Monoclinic SrCaCd4Se6 from first principles

SrCaCd4Se6 was modelled from SrCa5Se6 (C2/m) by replacing 80% of the Ca by Cd in an ordered pattern.

Method
We optimised the atoms and lattice with plane-wave r2SCAN in our DFT code, keeping the symmetry. We then ran the hybrid HSE06 (our DFT code) and mBJ (VASP) on the result. For comparison we relaxed it with PBEsol (our DFT code).

Computing times, on virtual CPUs of a shared AMD EPYC server
Method | k-points | One run
r2SCAN (our DFT code) | 4×4×4 | 2.3 min on 1 CPU
PBEsol (our DFT code) | 4×4×4 | 98 s on 1 CPU
mBJ (VASP) | 4×4×4 | not given
HSE06 (our DFT code) | 2×2×2 | 61 s on 1 CPU
One run is the wall time to compute the 12-atom cell from scratch, at fixed geometry with those k-points, plus any analysis of its bands, orbitals and charges, which differs between methods.

Structure
The crystal is monoclinic (C2). Its primitive cell in POSCAR format:
SrCaCd4Se6
1.0
3.5424 -6.2261 0.0231
3.5424 6.2261 0.0231
-2.3195 0 6.739
Cd Ca Se Sr
4 1 6 1
Direct
0.5016 0.4984 0.5
0.6676 0.3324 0
0.3283 0.6717 0
0.1657 0.8343 0.5
0.835 0.165 0.5
0.2717 0.2621 0.7382
0.7379 0.7283 0.2618
0.9146 0.5712 0.7484
0.0919 0.443 0.2502
0.4288 0.0854 0.2516
0.557 0.9081 0.7498
0.9998 0.0002 0

Sr has 6 Se at 3.01 to 3.06 Å; Ca has 6 Se at 2.88 to 2.99 Å; Cd has 6 Se at 2.72 to 3.01 Å.

Properties
Property | Method and value
Band gap (eV) | r2SCAN gives 1.43, HSE06 gives 1.72, PBEsol gives 0.84, mBJ gives 2.03
Formation energy (eV/atom) | r2SCAN gives −1.199, PBEsol gives −0.981
Volume per atom (Å³) | r2SCAN gives 24.83, PBEsol gives 24.03
Bulk modulus (GPa) | PBEsol gives 60
Harmonic-mean electron mass (m_e) | r2SCAN gives 0.138, PBEsol gives 0.105
Mean electronic permittivity | r2SCAN gives 7.73
Shear modulus (GPa) | PBEsol gives 28
Debye temperature from elasticity (K) | PBEsol gives 246

In r2SCAN the gap is indirect; the valence edge is mainly Se p; the conduction edge is mainly Cd s and Se s.

Stability
At 0 K, r2SCAN finds no imaginary vibration at the zone centre.